Relaxed structures: KNa4I5

In KNa4I5, one K atom in 5 was replaced by Ca, Sr or Cs. All runs used one cell of 50 atoms, in which the atoms and the lattice relaxed.

KNa4I5 (Immm), relaxed in r2SCAN (our DFT code):
{"group": "Immm", "cell": {"a": 4.631, "b": 6.655, "c": 23.342}, "sites": [["I", "2d", 0, 0.5, 0], ["I", "4j", 0, 0.5, 0.1989], ["I", "4j", 0, 0.5, 0.3902], ["K", "2a", 0, 0, 0], ["Na", "4i", 0, 0, 0.2043], ["Na", "4i", 0, 0, 0.3978]]}

KNa4I5 (started in Immm), relaxed in HISS (our DFT code):
{"group": "C2/m", "cell": {"a": 8.111, "b": 23.351, "c": 4.634, "beta": 124.83}, "sites": [["I", "2d", 0, 0.5, 0.5], ["I", "4h", 0, 0.1101, 0.5], ["I", "4h", 0, 0.3012, 0.5], ["K", "2a", 0, 0, 0], ["Na", "4g", 0, 0.2044, 0], ["Na", "4g", 0, 0.3977, 0]]}

Ca substituting for K in KNa4I5 (Immm), 1 in 5, relaxed in r2SCAN (our DFT code):
{"group": "C2/m", "cell": {"a": 15.457, "b": 23.306, "c": 11.472, "beta": 119.22}, "sites": [["Ca", "2a", 0, 0, 0], ["I", "2c", 0, 0, 0.5], ["I", "4h", 0, 0.1992, 0.5], ["I", "4h", 0, 0.3912, 0.5], ["I", "4i", 0.0963, 0.5, 0.8951], ["I", "4i", 0.1877, 0, 0.2826], ["I", "8j", 0.0922, 0.1017, 0.9051], ["I", "8j", 0.1024, 0.2999, 0.902], ["I", "8j", 0.1994, 0.3896, 0.2978], ["I", "8j", 0.2, 0.1983, 0.2995], ["K", "4i", 0.1071, 0.5, 0.4081], ["K", "4i", 0.203, 0, 0.801], ["Na", "4g", 0, 0.2049, 0], ["Na", "4g", 0, 0.3981, 0], ["Na", "8j", 0.1003, 0.2956, 0.4001], ["Na", "8j", 0.101, 0.1024, 0.4048], ["Na", "8j", 0.1975, 0.3979, 0.7994], ["Na", "8j", 0.1994, 0.2045, 0.7988]]}

Ca substituting for K in KNa4I5 (Immm), 1 in 5, relaxed in PBEsol (our DFT code):
{"group": "C2/m", "cell": {"a": 15.325, "b": 23.086, "c": 11.364, "beta": 119.3}, "sites": [["Ca", "2a", 0, 0, 0], ["I", "2c", 0, 0, 0.5], ["I", "4h", 0, 0.1989, 0.5], ["I", "4h", 0, 0.3911, 0.5], ["I", "4i", 0.0962, 0.5, 0.8946], ["I", "4i", 0.1877, 0, 0.2815], ["I", "8j", 0.0926, 0.1006, 0.9068], ["I", "8j", 0.1023, 0.2998, 0.9021], ["I", "8j", 0.1994, 0.3897, 0.2983], ["I", "8j", 0.1997, 0.1981, 0.2992], ["K", "4i", 0.1069, 0.5, 0.4086], ["K", "4i", 0.2036, 0, 0.8008], ["Na", "4g", 0, 0.2048, 0], ["Na", "4g", 0, 0.3982, 0], ["Na", "8j", 0.1004, 0.2953, 0.4003], ["Na", "8j", 0.1007, 0.1021, 0.4042], ["Na", "8j", 0.1969, 0.3978, 0.7989], ["Na", "8j", 0.1995, 0.2045, 0.7988]]}

Ca substituting for K in KNa4I5 (Immm), 1 in 5, relaxed in HSE06 (VASP):
{"group": "C2/m", "cell": {"a": 15.531, "b": 23.438, "c": 11.514, "beta": 119.21}, "sites": [["Ca", "2a", 0, 0, 0], ["I", "2c", 0, 0, 0.5], ["I", "4h", 0, 0.1993, 0.5], ["I", "4h", 0, 0.3909, 0.5], ["I", "4i", 0.0964, 0.5, 0.8949], ["I", "4i", 0.1873, 0, 0.2818], ["I", "8j", 0.092, 0.101, 0.9063], ["I", "8j", 0.1027, 0.2995, 0.9023], ["I", "8j", 0.1995, 0.3893, 0.2978], ["I", "8j", 0.1997, 0.1982, 0.2997], ["K", "4i", 0.1069, 0.5, 0.408], ["K", "4i", 0.2033, 0, 0.8009], ["Na", "4g", 0, 0.2046, 0], ["Na", "4g", 0, 0.3976, 0], ["Na", "8j", 0.1004, 0.2956, 0.4002], ["Na", "8j", 0.1005, 0.1027, 0.4046], ["Na", "8j", 0.1974, 0.3974, 0.7993], ["Na", "8j", 0.2002, 0.2051, 0.7983]]}

Sr substituting for K in KNa4I5 (Immm), 1 in 5, relaxed in r2SCAN (our DFT code):
{"group": "C2/m", "cell": {"a": 15.486, "b": 23.403, "c": 11.486, "beta": 118.98}, "sites": [["I", "2c", 0, 0, 0.5], ["I", "4h", 0, 0.1997, 0.5], ["I", "4h", 0, 0.3911, 0.5], ["I", "4i", 0.0981, 0.5, 0.8981], ["I", "4i", 0.1944, 0, 0.2915], ["I", "8j", 0.0954, 0.1055, 0.9034], ["I", "8j", 0.1017, 0.3004, 0.9015], ["I", "8j", 0.1991, 0.3896, 0.2973], ["I", "8j", 0.1999, 0.1983, 0.2999], ["K", "4i", 0.1033, 0.5, 0.4025], ["K", "4i", 0.2022, 0, 0.7997], ["Na", "4g", 0, 0.2061, 0], ["Na", "4g", 0, 0.3981, 0], ["Na", "8j", 0.1006, 0.2957, 0.4002], ["Na", "8j", 0.1018, 0.103, 0.4072], ["Na", "8j", 0.1959, 0.3973, 0.7978], ["Na", "8j", 0.2, 0.2052, 0.7988], ["Sr", "2a", 0, 0, 0]]}

Sr substituting for K in KNa4I5 (Immm), 1 in 5, relaxed in PBEsol (our DFT code):
{"group": "C2/m", "cell": {"a": 15.359, "b": 23.157, "c": 11.38, "beta": 119.1}, "sites": [["I", "2c", 0, 0, 0.5], ["I", "4h", 0, 0.1994, 0.5], ["I", "4h", 0, 0.3908, 0.5], ["I", "4i", 0.0983, 0.5, 0.898], ["I", "4i", 0.1943, 0, 0.2909], ["I", "8j", 0.0957, 0.1045, 0.9042], ["I", "8j", 0.1017, 0.3001, 0.9016], ["I", "8j", 0.1988, 0.3896, 0.2977], ["I", "8j", 0.1994, 0.198, 0.2993], ["K", "4i", 0.1029, 0.5, 0.403], ["K", "4i", 0.2029, 0, 0.7989], ["Na", "4g", 0, 0.2057, 0], ["Na", "4g", 0, 0.3981, 0], ["Na", "8j", 0.1006, 0.2953, 0.4003], ["Na", "8j", 0.1016, 0.1026, 0.4065], ["Na", "8j", 0.1958, 0.3974, 0.7978], ["Na", "8j", 0.2002, 0.2052, 0.7987], ["Sr", "2a", 0, 0, 0]]}

Sr substituting for K in KNa4I5 (Immm), 1 in 5, relaxed in HSE06 (VASP):
{"group": "C2/m", "cell": {"a": 15.567, "b": 23.52, "c": 11.535, "beta": 119.0}, "sites": [["I", "2c", 0, 0, 0.5], ["I", "4h", 0, 0.1998, 0.5], ["I", "4h", 0, 0.3907, 0.5], ["I", "4i", 0.0979, 0.5, 0.898], ["I", "4i", 0.194, 0, 0.2903], ["I", "8j", 0.0953, 0.1047, 0.9045], ["I", "8j", 0.1019, 0.2999, 0.9017], ["I", "8j", 0.1991, 0.3892, 0.2975], ["I", "8j", 0.1996, 0.1982, 0.2999], ["K", "4i", 0.1033, 0.5, 0.4028], ["K", "4i", 0.2026, 0, 0.7994], ["Na", "4g", 0, 0.2057, 0], ["Na", "4g", 0, 0.3977, 0], ["Na", "8j", 0.1007, 0.2957, 0.4004], ["Na", "8j", 0.1014, 0.1034, 0.407], ["Na", "8j", 0.1956, 0.3968, 0.7975], ["Na", "8j", 0.2006, 0.2054, 0.7985], ["Sr", "2a", 0, 0, 0]]}

Cs substituting for K in KNa4I5 (Immm), 1 in 5, relaxed in r2SCAN (our DFT code):
{"group": "C2/m", "cell": {"a": 15.461, "b": 23.482, "c": 11.459, "beta": 118.35}, "sites": [["Cs", "2a", 0, 0, 0], ["I", "2c", 0, 0, 0.5], ["I", "4h", 0, 0.1999, 0.5], ["I", "4h", 0, 0.39, 0.5], ["I", "4i", 0.1044, 0.5, 0.9054], ["I", "4i", 0.2109, 0, 0.3172], ["I", "8j", 0.0989, 0.3017, 0.8991], ["I", "8j", 0.1043, 0.1152, 0.8948], ["I", "8j", 0.1987, 0.3899, 0.299], ["I", "8j", 0.1992, 0.1981, 0.3005], ["K", "4i", 0.0928, 0.5, 0.3898], ["K", "4i", 0.1987, 0, 0.797], ["Na", "4g", 0, 0.205, 0], ["Na", "4g", 0, 0.3974, 0], ["Na", "8j", 0.0991, 0.296, 0.3989], ["Na", "8j", 0.1018, 0.1031, 0.4048], ["Na", "8j", 0.1984, 0.3972, 0.7981], ["Na", "8j", 0.2026, 0.2068, 0.7984]]}

Cs substituting for K in KNa4I5 (Immm), 1 in 5, relaxed in PBEsol (our DFT code):
{"group": "C2/m", "cell": {"a": 15.308, "b": 23.23, "c": 11.342, "beta": 118.46}, "sites": [["Cs", "2a", 0, 0, 0], ["I", "2c", 0, 0, 0.5], ["I", "4h", 0, 0.1996, 0.5], ["I", "4h", 0, 0.3899, 0.5], ["I", "4i", 0.1044, 0.5, 0.9055], ["I", "4i", 0.2106, 0, 0.3168], ["I", "8j", 0.0991, 0.3019, 0.8992], ["I", "8j", 0.1042, 0.1149, 0.8948], ["I", "8j", 0.1988, 0.3899, 0.299], ["I", "8j", 0.1991, 0.1978, 0.3006], ["K", "4i", 0.0928, 0.5, 0.3898], ["K", "4i", 0.1988, 0, 0.7968], ["Na", "4g", 0, 0.2051, 0], ["Na", "4g", 0, 0.3977, 0], ["Na", "8j", 0.0993, 0.2957, 0.3992], ["Na", "8j", 0.1013, 0.1026, 0.4041], ["Na", "8j", 0.1987, 0.3976, 0.7985], ["Na", "8j", 0.2027, 0.207, 0.7983]]}

Cs substituting for K in KNa4I5 (Immm), 1 in 5, relaxed in HISS (our DFT code):
{"group": "C2/m", "cell": {"a": 15.467, "b": 23.48, "c": 11.465, "beta": 118.36}, "sites": [["Cs", "2a", 0, 0, 0], ["I", "2c", 0, 0, 0.5], ["I", "4h", 0, 0.1997, 0.5], ["I", "4h", 0, 0.3897, 0.5], ["I", "4i", 0.1042, 0.5, 0.9051], ["I", "4i", 0.2105, 0, 0.3166], ["I", "8j", 0.0989, 0.3018, 0.899], ["I", "8j", 0.1041, 0.1151, 0.8951], ["I", "8j", 0.1987, 0.3896, 0.299], ["I", "8j", 0.1992, 0.1981, 0.3004], ["K", "4i", 0.0931, 0.5, 0.3902], ["K", "4i", 0.1989, 0, 0.797], ["Na", "4g", 0, 0.205, 0], ["Na", "4g", 0, 0.3972, 0], ["Na", "8j", 0.0991, 0.2958, 0.3989], ["Na", "8j", 0.1018, 0.1032, 0.4048], ["Na", "8j", 0.1984, 0.397, 0.7981], ["Na", "8j", 0.2025, 0.2067, 0.7985]]}

Cs substituting for K in KNa4I5 (Immm), 1 in 5, relaxed in HSE06 (VASP):
{"group": "C2/m", "cell": {"a": 15.524, "b": 23.587, "c": 11.501, "beta": 118.29}, "sites": [["Cs", "2a", 0, 0, 0], ["I", "2c", 0, 0, 0.5], ["I", "4h", 0, 0.1998, 0.5], ["I", "4h", 0, 0.3895, 0.5], ["I", "4i", 0.1041, 0.5, 0.9049], ["I", "4i", 0.2104, 0, 0.3163], ["I", "8j", 0.0988, 0.3017, 0.899], ["I", "8j", 0.1041, 0.1152, 0.8952], ["I", "8j", 0.1988, 0.3895, 0.2991], ["I", "8j", 0.1994, 0.1982, 0.3003], ["K", "4i", 0.0932, 0.5, 0.3904], ["K", "4i", 0.1989, 0, 0.7971], ["Na", "4g", 0, 0.2049, 0], ["Na", "4g", 0, 0.3969, 0], ["Na", "8j", 0.0989, 0.2959, 0.3986], ["Na", "8j", 0.1021, 0.1035, 0.4049], ["Na", "8j", 0.1981, 0.3967, 0.7978], ["Na", "8j", 0.2023, 0.2065, 0.7984]]}
